Crystal record: TaSn2S3TeSe2 (Cm)

TaSn2S3TeSe2 was modelled from TaSn2S3Se3 (Cm; itself made from SnSe2 by substitution) by replacing 33.3% of the Se by Te in an ordered pattern.

How was it computed?
The geometry is from r2SCAN+D3(BJ) (VASP, 450 eV cutoff) under symmetry constraints. Single-point runs followed with the hybrid HSE06+D3(BJ) (VASP). Values from rev-vdW-DF2 (VASP) follow a separate relaxation.

Computing times, on virtual CPUs of a shared Intel Xeon server
Method | k-points | One run
r2SCAN+D3(BJ) (VASP) | 9×9×4 | not given
r2SCAN+D3(BJ) (GPAW) | 9×9×4 | 13 min on 8 CPUs
rev-vdW-DF2 (VASP) | 9×9×4 | not given
MS2 (VASP) | 9×9×4 | not given
MVS (VASP) | 9×9×4 | not given
HSE06+D3(BJ) (VASP) | 8×8×4 | not given
One run is the wall time to compute the 9-atom cell from scratch, at fixed geometry with those k-points, plus any analysis of its bands, orbitals and charges, which differs between methods. HSE06+D3(BJ) (VASP) takes its exact exchange from every second k-point along each axis.

The formation energy's elemental references include the S8 molecule. HSE06+D3(BJ) tends to make a metal's bands too wide and its moments too large, so a GGA is often nearer to measurement. The density of states is a broadened average over interpolated bands, and can be 20% or more from the value at the Fermi level itself. A review of the runs doubts the density of states, as the average over energy may be far from the value at the Fermi level itself, and can even change the other way.

Where are the atoms?
Monoclinic, Cm (No. 8), with a = 14.102 Å, b = 3.615 Å, c = 9.240 Å, β = 104.9°
S 2a (0.8118, 0, 0.846), 2a (0.4746, 0, 0.186), 2a (0.8533, 0, 0.496)
Te 2a (0.2108, 0, 0.125)
Se 2a (0.1419, 0, 0.549), 2a (0.5168, 0, 0.790)
Sn 2a (0.9981, 0, 0.001), 2a (0.6612, 0, 0.342)
Ta 2a (0.3315, 0, 0.667)

What does the calculation predict?
Method | Formation energy (eV/atom) | Volume per atom (Å³) | Density of states within 0.4 eV of E_F (states/eV per atom)
r2SCAN+D3(BJ) | −0.590 | 25.28 | 0.36
HSE06+D3(BJ) | n/a | n/a | 0.21
rev-vdW-DF2 | −0.524 | 25.08 | 0.38

It has no band gap in r2SCAN+D3(BJ). It has none in HSE06+D3(BJ) either.